Monoclinic Fe2PtPdNi8 from first principles

The starting structure is that of Ni3Fe (Pm-3m), with 1/9 of the Ni replaced by Pd and 1/3 of the Fe replaced by Pt in one ordered arrangement.

Method
PBE: plane-wave DFT (VASP), gave the structure
SevenNet-l3i5: machine-learned potential, relaxed for itself

Computing times, on virtual CPUs of a shared server
Method | k-points | One run
PBE (VASP) | 7×9×4 | 2.7 min on 12 CPUs
SevenNet-l3i5 | n/a | under 1 s on 1 CPU
One run is the wall time to compute the 12-atom cell from scratch, at fixed geometry with those k-points, plus any analysis of its bands, orbitals and charges, which differs between methods.

The density of states is a broadened average over interpolated bands, and can be 20% or more from the value at the Fermi level itself. The spins were started parallel, and another order may lie lower. The k-mesh alone can make changes of about 3% in the density of states, so its trend here is hardly resolved.

Structure
The crystal is monoclinic (Pm). Its primitive cell in POSCAR format:
Fe2PtPdNi8
1.0
-1.5725 0 -4.8952
0 3.601 0
8.1063 0 0.0028
Fe Ni Pd Pt
2 8 1 1
Direct
0.9982 0 0.999
0.3513 0 0.6754
0.4957 0 0.9921
0.6686 0.5 0.8348
0.8291 0.5 0.154
0.8361 0 0.6793
0.1701 0.5 0.84
0.161 0 0.3248
0.3181 0.5 0.1569
0.5066 0.5 0.5098
0.0138 0.5 0.5087
0.6514 0 0.3253

Properties
Property | Method and value
Formation energy (eV/atom) | PBE gives −0.058, SevenNet-l3i5 gives −0.058
Spin moment per atom (μB) | PBE gives 0.95
Volume per atom (Å³) | PBE gives 11.91, SevenNet-l3i5 gives 11.72
Bulk modulus (GPa) | SevenNet-l3i5 gives 206
Density of states within 0.4 eV of E_F (states/eV per atom) | PBE gives 1.09

It has no band gap in PBE, and the states at the Fermi level are mainly Ni d.

Stability
At 0 K, SevenNet-l3i5 finds no imaginary vibration in a supercell of 48 atoms.